Relaxed structures: La2ScInO6

Films of La2ScInO6 with (010) faces were cut to different thicknesses. Each has the bulk's composition, and bare surfaces. Indices refer to the conventional cell of the ordered crystal (P21/c). The in-plane lattice was held at the bulk's, and all atoms relaxed.

La2ScInO6 (P21/c), relaxed in PBEsol:
{"group": "P2_1/c", "cell": {"a": 8.149, "b": 5.664, "c": 5.847, "beta": 90.15}, "sites": [["In", "2c", 0, 0, 0.5], ["La", "4e", 0.255, 0.0147, 0.9484], ["O", "4e", 0.0635, 0.1956, 0.1981], ["O", "4e", 0.256, 0.6077, 0.0396], ["O", "4e", 0.4465, 0.2041, 0.2039], ["Sc", "2d", 0.5, 0, 0.5]]}

La2ScInO6 (P21/c), relaxed in r2SCAN+D3(BJ)-ATM:
{"group": "P2_1/c", "cell": {"a": 8.167, "b": 5.693, "c": 5.856, "beta": 90.11}, "sites": [["In", "2c", 0, 0, 0.5], ["La", "4e", 0.254, 0.0131, 0.9511], ["O", "4e", 0.0597, 0.1957, 0.1979], ["O", "4e", 0.2552, 0.6044, 0.0371], ["O", "4e", 0.4475, 0.2044, 0.2043], ["Sc", "2d", 0.5, 0, 0.5]]}

The (010) surface of La2ScInO6 (P21/c), 5.7 Å film, relaxed in PBEsol:
20
Lattice="5.8474 0 0 -0.0211 8.1492 0 0 0 18.1448" pbc="T T F"
O 1.67 8.017 6.712
O 1.606 4.197 6.84
La 2.932 6.101 7.339
La 2.665 2.049 7.436
O 3.977 0.099 8.003
O 3.971 3.989 8.076
Sc 0.155 4.101 8.138
In 0.158 8.118 8.067
O 0.41 2.075 8.309
O 5.73 6.074 8.503
O 2.807 6.074 9.641
O 3.334 2.075 9.836
Sc 3.079 4.101 10.007
O 1.053 0.099 10.142
O 1.047 3.989 10.069
In 3.081 8.118 10.078
La 5.588 2.049 10.709
La 0.008 6.101 10.806
O 4.529 4.197 11.305
O 4.594 8.017 11.433

The (010) surface of La2ScInO6 (P21/c), 5.7 Å film, relaxed in r2SCAN+D3(BJ)-ATM (doubtful):
20
Lattice="5.857 0.0016 0 -0.0189 8.1679 0 0 0 18.1448" pbc="T T F"
O 1.649 0.001 6.637
O 1.582 4.084 6.751
La 2.685 2.05 7.384
La 2.676 6.121 7.385
O 3.952 0.002 8.028
In 0.117 8.167 8.019
Sc 0.136 4.083 8.089
O 3.973 4.085 8.096
O 0.36 2.072 8.347
O 0.355 6.095 8.348
O 3.289 2.073 9.797
O 3.283 6.096 9.797
O 1.045 4.085 10.049
O 1.023 0.001 10.117
Sc 3.065 4.084 10.055
In 3.045 8.168 10.126
La 5.614 2.051 10.76
La 5.605 6.122 10.76
O 4.511 4.085 11.393
O 4.578 0.001 11.508

The (010) surface of La2ScInO6 (P21/c), 8.5 Å film, relaxed in PBEsol:
30
Lattice="5.8474 0 0 -0.0211 8.1492 0 0 0 20.9771" pbc="T T F"
O 2.113 8.099 6.796
O 2.089 4.214 6.862
O 5.529 2.128 6.992
La 3.159 2.106 7.445
In 0.232 0.119 7.624
La 3.112 6.142 7.586
Sc 0.26 3.968 7.711
O 5.602 6.083 7.852
O 4.212 0.43 8.774
O 4.231 3.704 8.874
O 1.18 3.553 9.403
O 1.089 0.396 9.524
O 2.607 6.062 9.831
In 2.924 0 10.489
La 5.609 2.02 10.524
Sc 2.913 4.075 10.489
La 0.217 6.13 10.453
O 3.219 2.087 11.146
O 4.737 7.754 11.453
O 4.647 4.597 11.574
O 1.595 4.445 12.103
O 1.615 7.719 12.203
O 0.224 2.066 13.125
Sc 5.566 4.181 13.266
La 2.714 2.007 13.391
In 5.594 8.03 13.353
La 2.667 6.044 13.532
O 0.297 6.021 13.985
O 3.737 3.935 14.115
O 3.714 0.05 14.181

The (010) surface of La2ScInO6 (P21/c), 8.5 Å film, relaxed in r2SCAN+D3(BJ)-ATM:
30
Lattice="5.857 0.0016 0 -0.0189 8.1679 0 0 0 20.9771" pbc="T T F"
O 2.071 4.208 6.828
O 2.091 8.106 6.768
O 5.532 2.117 6.993
La 3.131 2.092 7.447
In 0.214 0.112 7.615
La 3.094 6.147 7.57
Sc 0.241 3.975 7.69
O 5.629 6.101 7.833
O 4.213 0.391 8.767
O 4.227 3.735 8.858
O 1.177 3.584 9.393
O 1.112 0.42 9.493
O 2.616 6.085 9.849
La 0.196 6.137 10.439
In 2.929 0.001 10.489
La 5.642 2.033 10.538
Sc 2.919 4.085 10.489
O 3.222 2.085 11.128
O 4.726 7.749 11.484
O 4.661 4.586 11.584
O 1.611 4.435 12.119
O 1.625 7.778 12.21
O 0.209 2.069 13.144
Sc 5.597 4.195 13.287
La 2.744 2.023 13.407
In 5.624 8.057 13.362
La 2.707 6.078 13.53
O 0.306 6.052 13.984
O 3.767 3.961 14.149
O 3.748 0.064 14.209

The (010) surface of La2ScInO6 (P21/c), 11.3 Å film, relaxed in PBEsol:
40
Lattice="5.8474 0 0 -0.0211 8.1492 0 0 0 23.8093" pbc="T T F"
O 2.075 8.095 6.809
O 2.035 4.172 6.851
O 5.517 2.11 7.037
La 3.141 2.08 7.363
In 0.196 0.079 7.649
La 3.081 6.109 7.593
Sc 0.215 4 7.7
O 5.539 6.075 7.786
O 4.143 0.434 8.773
O 4.134 3.718 8.828
O 1.042 3.697 9.459
O 0.964 0.313 9.584
O 2.596 6.055 9.81
La 5.485 2.057 10.424
Sc 2.869 4.069 10.465
In 2.844 8.148 10.464
La 0.196 6.084 10.554
O 3.096 2.077 11.071
O 4.552 7.558 11.632
O 4.545 4.561 11.678
O 1.621 4.561 12.132
O 1.628 7.558 12.178
O 0.172 2.077 12.738
Sc 5.793 4.069 13.345
La 3.12 6.084 13.255
In 5.768 8.148 13.346
La 2.561 2.057 13.385
O 5.52 6.055 13.999
O 3.888 0.313 14.225
O 3.965 3.697 14.35
O 1.22 0.434 15.036
O 1.21 3.719 14.981
O 2.615 6.075 16.023
Sc 3.138 4 16.109
In 3.119 0.079 16.16
La 0.157 6.109 16.217
La 0.217 2.08 16.446
O 2.593 2.11 16.773
O 4.959 4.172 16.958
O 4.999 8.095 17.001

The (010) surface of La2ScInO6 (P21/c), 11.3 Å film, relaxed in r2SCAN+D3(BJ)-ATM:
40
Lattice="5.857 0.0016 0 -0.0189 8.1679 0 0 0 23.8093" pbc="T T F"
O 2.027 4.18 6.813
O 2.057 8.112 6.769
O 5.523 2.105 7.026
La 3.115 2.078 7.363
In 0.181 0.079 7.626
La 3.07 6.129 7.568
Sc 0.204 4.006 7.677
O 5.569 6.096 7.773
O 4.151 0.398 8.756
O 4.149 3.742 8.818
O 1.063 3.699 9.43
O 0.998 0.329 9.539
O 2.612 6.079 9.816
La 5.516 2.055 10.428
Sc 2.879 4.083 10.458
La 0.18 6.103 10.531
In 2.858 8.164 10.457
O 3.096 2.076 11.05
O 4.578 7.614 11.626
O 4.557 4.567 11.677
O 1.628 4.567 12.132
O 1.649 7.613 12.183
O 0.167 2.076 12.76
La 3.108 6.104 13.278
La 2.588 2.054 13.382
Sc 5.808 4.084 13.351
In 5.786 8.165 13.352
O 5.54 6.08 13.993
O 3.926 0.33 14.27
O 3.991 3.7 14.379
O 1.22 3.741 14.991
O 1.222 0.397 15.054
O 2.64 6.095 16.037
Sc 3.133 4.007 16.132
In 3.109 0.079 16.183
La 0.142 6.128 16.241
La 0.187 2.078 16.446
O 2.594 2.105 16.783
O 4.955 4.181 16.997
O 4.986 8.113 17.04
